Computed properties of Y2Co2CSn2 (C2/m)

The starting structure is a calculated one from the Open Quantum Materials Database.

The geometry is from PBEsol (VASP, 520 eV cutoff) under symmetry constraints. Values from the machine-learned potential PET-OMat-S and r2SCAN (VASP) follow a separate relaxation.

Computing times, on virtual CPUs of a shared AMD EPYC server
Method | k-points | One run
PBEsol (VASP) | 10×10×10 | 3 min on 16 CPUs
r2SCAN (VASP) | 10×10×10 | 10 min on 16 CPUs
PET-OMat-S | n/a | under 1 s on 1 CPU
One run is the wall time to compute the 7-atom cell from scratch, at fixed geometry with those k-points, plus any analysis of its bands, orbitals and charges, which differs between methods.

The properties listed below are for a state with no moment on Co. The formation energy's elemental references include diamond-cubic C. The density of states is a broadened average over interpolated bands, and can be 20% or more from the value at the Fermi level itself. A review of the runs doubts the density of states from r2SCAN (VASP), as this method may have relaxed the cell to another structure than the given one.

The crystal is monoclinic (C2/m). Its primitive cell in POSCAR format:
Y2Co2CSn2
1.0
0 -3.9943 0
-5.6057 1.9971 -0.0049
-1.2623 1.9971 -5.6327
C Co Y Sn
1 2 2 2
Direct
0 0 0
0.822 0.715 0.9289
0.178 0.285 0.0711
0.5511 0.8287 0.2734
0.4489 0.1713 0.7266
0.8359 0.3718 0.2999
0.1641 0.6282 0.7001

Method | Formation energy (eV/atom) | Volume per atom (Å³) | Bulk modulus (GPa) | Density of states at E_F (states/eV per atom)
PBEsol | −0.531 | 18.01 | n/a | 0.61
PET-OMat-S | −0.491 | 18.73 | 90 | n/a
r2SCAN | n/a | 18.61 | n/a | 0.51

It has no band gap in PBEsol, and the states at the Fermi level are mainly Co d and Y d.

At 0 K, PET-OMat-S finds no imaginary vibration in a supercell of 56 atoms.